Relaxed structures: Ag2O

The amount of N in strained Ag2O was varied, by putting it in place of one O atom in cells of 24 and 12 atoms. In each cell the atoms and the lattice normal to the strained plane relaxed.

N substituting for O in Ag2O (P42/nnm), under -0.8% of biaxial strain in the (001) plane, 12.5% N, relaxed in PBEsol (VASP) (doubtful):
{"group": "I-42m", "cell": {"a": 9.332, "c": 9.468}, "sites": [["Ag", "8i", 0.1217, 0.1217, 0.1218], ["Ag", "8i", 0.126, 0.126, 0.6243], ["Ag", "16j", 0.1249, 0.3744, 0.3741], ["N", "2a", 0, 0, 0], ["O", "2b", 0, 0, 0.5], ["O", "4c", 0, 0.5, 0], ["O", "8i", 0.2475, 0.2475, 0.2476]]}

N substituting for O in Ag2O (P42/nnm), under -0.8% of biaxial strain in the (001) plane, 25% N, relaxed in PBEsol (VASP) (doubtful):
{"group": "I-4m2", "cell": {"a": 6.598, "c": 9.378}, "sites": [["Ag", "8i", 0, 0.2465, 0.1227], ["Ag", "8i", 0, 0.2509, 0.6241], ["N", "2a", 0, 0, 0], ["O", "2b", 0, 0, 0.5], ["O", "2c", 0, 0.5, 0.25], ["O", "2d", 0, 0.5, 0.75]]}
